Rb2CsKAg4S4 (C2/m)

Rb2CsKAg4S4 was modelled from RbKAg2Te2 (P-3m1) by replacing 50% of the K by Cs in an ordered pattern, then replacing Te by S.

The geometry is from HSE06 (our DFT code, 420 eV cutoff) under symmetry constraints. Values from r2SCAN (our DFT code) and r2SCAN+SOC (our DFT code) follow a separate relaxation.

Computing times, on virtual CPUs of a shared AMD EPYC server
Method | k-points | One run
HSE06 (our DFT code) | 4×2×4 | 80 s on 2 CPUs
r2SCAN (our DFT code) | 5×3×5 | 92 s on 1 CPU
r2SCAN+SOC (our DFT code) | 5×3×5 | 96 s on 2 CPUs
SCAN+rVV10 (VASP) | 5×3×5 | not given
DSH (VASP) | 3×2×3 | not given
One run is the wall time to compute the 12-atom cell from scratch, at fixed geometry with those k-points, plus any analysis of its bands, orbitals and charges, which differs between methods. One run of DSH (VASP) leaves out the run for its permittivity. Semilocal runs correct the energies, forces and stresses of HSE06 (our DFT code) for a coarse k-mesh, and a single run's time leaves them out.

The formation energy's elemental references include the S8 molecule. The HSE06 k-mesh is coarse, which can put its gap about 0.05 eV off.

Property | Method and value
Band gap (eV) | HSE06 gives 1.33, r2SCAN gives 0.78, r2SCAN+SOC gives 0.74
Formation energy (eV/atom) | HSE06 gives −0.731, r2SCAN gives −0.790
Volume per atom (Å³) | HSE06 gives 27.76, r2SCAN gives 27.28, r2SCAN+SOC gives 27.27
Harmonic-mean electron mass (m_e) | r2SCAN gives 0.145
Harmonic-mean hole mass (m_e) | r2SCAN gives 0.26

In HSE06 the gap is direct. The hybrid DSH in the program VASP disagrees on the band gap, giving 2.05 eV. PBEsol in our DFT code disagrees on the band gap, giving 0.31 eV.

At 0 K, HSE06 finds no imaginary vibration at the zone centre.

The crystal is monoclinic (C2/m). Its primitive cell in POSCAR format:
Rb2CsKAg4S4
1.0
-4.3933 0 0
0 7.6415 0.0235
2.1966 -3.8499 -9.9351
Cs K Rb Ag S
1 1 2 4 4
Direct
0.75 0.75 0.5
0.25 0.25 0.5
0.0002 0.0009 0.0004
0.4998 0.4991 0.9996
0.8757 0.2082 0.7514
0.3758 0.7058 0.7515
0.1242 0.7942 0.2485
0.6243 0.2918 0.2486
0.6272 0.9652 0.2545
0.1206 0.4552 0.2412
0.3794 0.0448 0.7588
0.8728 0.5348 0.7455